Relaxed structures: Ba2ScRuO6

One point defect at a time was put into Ba2ScRuO6: O vacancy; Sc interstitial; Ba interstitial. The perfect cell has 30 atoms. Its lattice was held, and the atoms relaxed.

Ba2ScRuO6 (Fm-3m), spin-polarized, not the ground state, relaxed in r2SCAN:
{"group": "Fm-3m", "cell": {"a": 8.142}, "sites": [["Ba", "8c", 0.25, 0.25, 0.25], ["O", "24e", 0, 0, 0.2587], ["Ru", "4b", 0, 0, 0.5], ["Sc", "4a", 0, 0, 0]]}

Ba2ScRuO6 (Fm-3m), spin-polarized, not the ground state, relaxed in r2SCAN+D3(BJ):
{"group": "Fm-3m", "cell": {"a": 8.117}, "sites": [["Ba", "8c", 0.25, 0.25, 0.25], ["O", "24e", 0, 0, 0.2585], ["Ru", "4b", 0, 0, 0.5], ["Sc", "4a", 0, 0, 0]]}

A neutral O vacancy in Ba2ScRuO6 (Fm-3m), 30-atom cell, spin-polarized, not the ground state, relaxed in r2SCAN:
{"group": "Fmm2", "cell": {"a": 8.142, "b": 24.426, "c": 8.142}, "sites": [["Ba", "8b", 0.25, 0.25, 0.4174], ["Ba", "16e", 0.2451, 0.0866, 0.4162], ["O", "4a", 0, 0, 0.4156], ["O", "8c", 0, 0.0798, 0.1527], ["O", "8c", 0, 0.084, 0.6819], ["O", "8c", 0, 0.1641, 0.4248], ["O", "8c", 0, 0.1678, 0.9104], ["O", "8c", 0, 0.247, 0.6659], ["O", "8d", 0.2424, 0, 0.1651], ["O", "16e", 0.2422, 0.1663, 0.6679], ["Ru", "4a", 0, 0, 0.1662], ["Ru", "8c", 0, 0.1666, 0.6699], ["Sc", "4a", 0, 0, 0.6496], ["Sc", "8c", 0, 0.1677, 0.1654]]}

A neutral O vacancy in Ba2ScRuO6 (Fm-3m), 30-atom cell, spin-polarized, not the ground state, relaxed in PBEsol:
{"group": "Fmm2", "cell": {"a": 8.081, "b": 24.243, "c": 8.081}, "sites": [["Ba", "8b", 0.25, 0.25, 0.4174], ["Ba", "16e", 0.2454, 0.0866, 0.4163], ["O", "4a", 0, 0, 0.4146], ["O", "8c", 0, 0.0801, 0.1529], ["O", "8c", 0, 0.0841, 0.6817], ["O", "8c", 0, 0.164, 0.4248], ["O", "8c", 0, 0.1678, 0.9107], ["O", "8c", 0, 0.2471, 0.6658], ["O", "8d", 0.2426, 0, 0.1645], ["O", "16e", 0.2427, 0.1663, 0.668], ["Ru", "4a", 0, 0, 0.1661], ["Ru", "8c", 0, 0.1665, 0.6698], ["Sc", "4a", 0, 0, 0.651], ["Sc", "8c", 0, 0.1676, 0.1656]]}

A neutral Sc interstitial in Ba2ScRuO6 (Fm-3m), 30-atom cell, spin-polarized, not the ground state, relaxed in r2SCAN:
31
Lattice="-4.071 -4.071 0 -4.071 4.071 0 0 -4.071 -12.2129" pbc="T T T"
O -4.006 -2.056 -12.179
O -4.001 -5.976 -12.085
Sc -8.071 -4.009 -12.137
O -5.963 -4.036 -12.124
Ru -4.004 -4.029 -12.129
O -2.047 -4.001 -12.131
O -4.054 -3.984 -10.21
Ba -6.118 -1.975 -10.15
Ba -2.079 -2.001 -10.206
O -4.119 0.017 -10.098
O -4.196 -6.079 -8.284
Sc -4.223 -4.127 -8.188
O -6.29 -3.977 -8.171
O -4.301 -1.946 -8.214
Ru -4.215 0.149 -8.182
O -2.085 -3.985 -8.111
Ba -2.699 -1.912 -6.591
Ba -6.07 -1.947 -6.155
O -4.078 0.465 -6.061
O -4.079 -4.377 -6.028
Ru -0.874 -1.968 -5.083
O -4.274 -1.952 -4.197
O -1.775 -0.48 -4.039
O -5.831 0.614 -4.05
Sc -3.821 -3.864 -3.903
Sc -3.819 -0.053 -3.894
O -3.414 2.095 -3.855
O -3.923 -3.901 -1.929
O -3.941 -0.028 -1.881
Ba -5.956 -1.974 -1.844
Ba -1.872 -1.979 -1.795

A neutral Ba interstitial in Ba2ScRuO6 (Fm-3m), 30-atom cell, spin-polarized, not the ground state, relaxed in r2SCAN:
{"group": "C2/m", "cell": {"a": 8.142, "b": 8.142, "c": 12.874, "beta": 108.43}, "sites": [["Ba", "2d", 0, 0.5, 0.5], ["Ba", "4h", 0, 0.1741, 0.5], ["Ba", "8j", 0.1697, 0.2497, 0.8395], ["O", "4g", 0, 0.2403, 0], ["O", "4i", 0.0689, 0, 0.1565], ["O", "4i", 0.0896, 0, 0.6772], ["O", "4i", 0.0898, 0.5, 0.1642], ["O", "4i", 0.0956, 0.5, 0.6976], ["O", "4i", 0.2264, 0, 0.5001], ["O", "4i", 0.2428, 0, 0.0049], ["O", "8j", 0.1668, 0.2605, 0.3316], ["Ru", "2a", 0, 0, 0], ["Ru", "4i", 0.1631, 0.5, 0.321], ["Sc", "2b", 0, 0.5, 0], ["Sc", "4i", 0.156, 0, 0.315]]}

A neutral Ba interstitial in Ba2ScRuO6 (Fm-3m), 30-atom cell, spin-polarized, not the ground state, relaxed in PBEsol:
{"group": "C2/m", "cell": {"a": 8.081, "b": 8.081, "c": 12.777, "beta": 108.43}, "sites": [["Ba", "2d", 0, 0.5, 0.5], ["Ba", "4h", 0, 0.1741, 0.5], ["Ba", "8j", 0.1688, 0.2498, 0.8402], ["O", "4g", 0, 0.2421, 0], ["O", "4i", 0.07, 0, 0.1574], ["O", "4i", 0.0885, 0, 0.6762], ["O", "4i", 0.0907, 0.5, 0.6978], ["O", "4i", 0.0941, 0.5, 0.1653], ["O", "4i", 0.2285, 0, 0.5046], ["O", "4i", 0.2443, 0, 0.0054], ["O", "8j", 0.1687, 0.2579, 0.3313], ["Ru", "2a", 0, 0, 0], ["Ru", "4i", 0.1651, 0.5, 0.3211], ["Sc", "2b", 0, 0.5, 0], ["Sc", "4i", 0.1583, 0, 0.3152]]}

A neutral Ba interstitial in Ba2ScRuO6 (Fm-3m), 30-atom cell, spin-polarized, not the ground state, relaxed in r2SCAN+D3(BJ):
{"group": "C2/m", "cell": {"a": 8.117, "b": 8.117, "c": 12.834, "beta": 108.43}, "sites": [["Ba", "2d", 0, 0.5, 0.5], ["Ba", "4h", 0, 0.1742, 0.5], ["Ba", "8j", 0.1696, 0.2497, 0.8394], ["O", "4g", 0, 0.2405, 0], ["O", "4i", 0.069, 0, 0.1566], ["O", "4i", 0.0895, 0, 0.6772], ["O", "4i", 0.0897, 0.5, 0.1642], ["O", "4i", 0.0957, 0.5, 0.6977], ["O", "4i", 0.2263, 0, 0.5], ["O", "4i", 0.2429, 0, 0.0048], ["O", "8j", 0.167, 0.2602, 0.3319], ["Ru", "2a", 0, 0, 0], ["Ru", "4i", 0.1631, 0.5, 0.3212], ["Sc", "2b", 0, 0.5, 0], ["Sc", "4i", 0.1563, 0, 0.3154]]}
